Computed properties of MgMoPd6 (P4/mmm)

MgMoPd6 was built from MgWPd6 (P4/mmm) by replacing W by Mo.

Structure relaxed by r2SCAN in our DFT code. Relaxed separately: the hybrid HSE06 (our DFT code) and PBEsol (our DFT code).

Computing times, on virtual CPUs of a shared AMD EPYC server
Method | k-points | One run
r2SCAN (our DFT code) | 9×9×5 | 33 s on 1 CPU
PBEsol (our DFT code) | 9×9×5 | 32 s on 1 CPU
LAK (VASP) | 9×9×5 | not given
HSE06 (our DFT code) | 7×7×4 | 52 s on 4 CPUs
One run is the wall time to compute the 8-atom cell from scratch, at fixed geometry with those k-points, plus any analysis of its bands, orbitals and charges, which differs between methods.

The resistivity is only the part that phonons cause in a perfect, ordered crystal, by the Boltzmann equation with harmonic phonons and no thermal expansion. In tests, half of 74 compounds measured 1.1 to 2 times r2SCAN's value, or 1.2 to 2.1 times PBEsol's, in part from their defects. A quarter measured more, carbides often several times as much, and a few about a third less than was computed. The mean over directions is the inverse of the mean conductivity, and is near a polycrystal's value. HSE06 tends to make a metal's bands too wide and its moments too large, so a GGA is often nearer to measurement. The density of states is a broadened average over interpolated bands, and can be 20% or more from the value at the Fermi level itself.

Property | r2SCAN | HSE06 | PBEsol
Formation energy (eV/atom) | −0.296 | −0.382 | −0.320
Volume per atom (Å³) | 14.99 | 14.93 | 14.71
Resistivity from phonons at 300 K (mean over directions), in μΩ cm | 32.1 | n/a | 37.6
Bulk modulus (GPa) | n/a | n/a | 187
Density of states at E_F (states/eV per atom) | 0.45 | 0.23 | 0.51
Shear modulus (GPa) | n/a | n/a | 89

It has no band gap in r2SCAN, and the states at the Fermi level are mainly Mo d and Pd d. It has none in HSE06 either. LAK in the program VASP disagrees on the volume per atom, giving 16.07 Å³.

At 0 K, r2SCAN finds no imaginary vibration in a supercell of 144 atoms.

The crystal is tetragonal (P4/mmm). Its primitive cell in POSCAR format:
MgMoPd6
1.0
3.9047 0 0
0 3.9047 0
0 0 7.8663
Mg Pd Mo
1 6 1
Direct
0 0 0
0.5 0.5 0
0.5 0.5 0.5
0 0.5 0.2589
0 0.5 0.7411
0.5 0 0.2589
0.5 0 0.7411
0 0 0.5